Computed properties of V2TiGa2 (P4/mbm)

V2TiGa2 was modelled from Ta2NbGa2 (P4/mbm) by replacing Ta by V, then replacing Nb by Ti.

Our DFT code relaxed the cell in r2SCAN, with our DFT code's soft PAW datasets, plane waves to 500 eV, Gaussian smearing of 0.1 eV. That geometry also served for MVS (VASP). A copy was also relaxed with the hybrid HSE06 (our DFT code) and the machine-learned potential PET-MAD-S 1.6.

Computing times, on virtual CPUs of a shared AMD EPYC server
Method | k-points | One run
r2SCAN (our DFT code) | 5×5×11 | 46 s on 1 CPU
r2SCAN (VASP) | 5×5×11 | not given
MVS (VASP) | 5×5×11 | not given
HSE12s (our DFT code) | 5×5×10 | 69 s on 6 CPUs
HSE06 (our DFT code) | 5×5×10 | 64 s on 6 CPUs
PET-MAD-S 1.6 | n/a | under 1 s on 1 CPU
One run is the wall time to compute the 10-atom cell from scratch, at fixed geometry with those k-points, plus any analysis of its bands, orbitals and charges, which differs between methods.

HSE06 tends to make a metal's bands too wide and its moments too large, so a GGA is often nearer to measurement. MVS is the meta-GGA “made very simple”, a forerunner of SCAN. The density of states is a broadened average over interpolated bands, and can be 20% or more from the value at the Fermi level itself.

Property | Method and value
Formation energy (eV/atom) | r2SCAN gives −0.271, HSE06 gives −0.253, PET-MAD-S 1.6 gives −0.294
Volume per atom (Å³) | r2SCAN gives 14.66, HSE06 gives 14.51, PET-MAD-S 1.6 gives 14.65
Bulk modulus (GPa) | PET-MAD-S 1.6 gives 147
Density of states within 0.4 eV of E_F (states/eV per atom) | r2SCAN gives 0.80, HSE06 gives 0.58, MVS gives 0.73

It has no band gap in r2SCAN, and the states at the Fermi level are mainly V d and Ti d. It has none in HSE12s or HSE06 either.

At 0 K, PBEsol in our DFT code finds no imaginary vibration at the zone centre, though PET-MAD-S 1.6 finds it unstable, with imaginary vibration in a supercell of 20 atoms (down to 49i cm⁻¹).

The crystal is tetragonal (P4/mbm). Its primitive cell in fractional coordinates:
a, b, c = 6.729, 6.729, 3.238 Å; α, β, γ = 90°, 90°, 90°
Ga 0.3716 0.8716 0.5
Ga 0.6284 0.1284 0.5
Ga 0.1284 0.3716 0.5
Ga 0.8716 0.6284 0.5
Ti 0 0 0.5
Ti 0.5 0.5 0.5
V 0.1725 0.6725 0
V 0.8275 0.3275 0
V 0.3275 0.1725 0
V 0.6725 0.8275 0